Crystal record: Ti5In2N3 (R-3m)

The starting structure is a calculated one, made by putting other elements into a structure from the Materials Project or the Crystallography Open Database and relaxing it with the learned potential PET-OMat.

Method
r2SCAN: meta-GGA DFT (VASP), gave the structure
PBEsol: plane-wave DFT (VASP), relaxed for itself
PET-OMat-S: machine-learned potential, relaxed for itself

Computing times, on virtual CPUs of a shared Intel Xeon server
Method | k-points | One run
r2SCAN (VASP) | 11×11×11 | 4.3 min on 12 CPUs
PBEsol (VASP) | 11×11×11 | 2.6 min on 8 CPUs
PET-OMat-S | n/a | under 1 s on 1 CPU
One run is the wall time to compute the 10-atom cell from scratch, at fixed geometry with those k-points, plus any analysis of its bands, orbitals and charges, which differs between methods.

The density of states is a broadened average over interpolated bands, and can be 20% or more from the value at the Fermi level itself.

Structure
data_Ti5In2N3
_symmetry_space_group_name_H-M 'R-3m'
_symmetry_Int_Tables_number 166
_cell_length_a 3.064
_cell_length_b 3.064
_cell_length_c 49.358
_cell_angle_alpha 90
_cell_angle_beta 90
_cell_angle_gamma 120
loop_
_atom_site_label
_atom_site_fract_x
_atom_site_fract_y
_atom_site_fract_z
N1 0 0 0.5
N2 0 0 0.3585
Ti1 0 0 0
Ti2 0 0 0.1895
Ti3 0 0 0.2865
In1 0 0 0.0953

Properties
Property | Method and value
Formation energy (eV/atom) | r2SCAN gives −1.370, PBEsol gives −1.372, PET-OMat-S gives −1.238
Volume per atom (Å³) | r2SCAN gives 13.37, PBEsol gives 13.07, PET-OMat-S gives 13.55
Bulk modulus (GPa) | PET-OMat-S gives 145
Density of states at E_F (states/eV per atom) | r2SCAN gives 0.57, PBEsol gives 0.57

It has no band gap in r2SCAN, and the states at the Fermi level are mainly Ti d.

Stability
At 0 K, PET-OMat-S finds no imaginary vibration in a supercell of 40 atoms.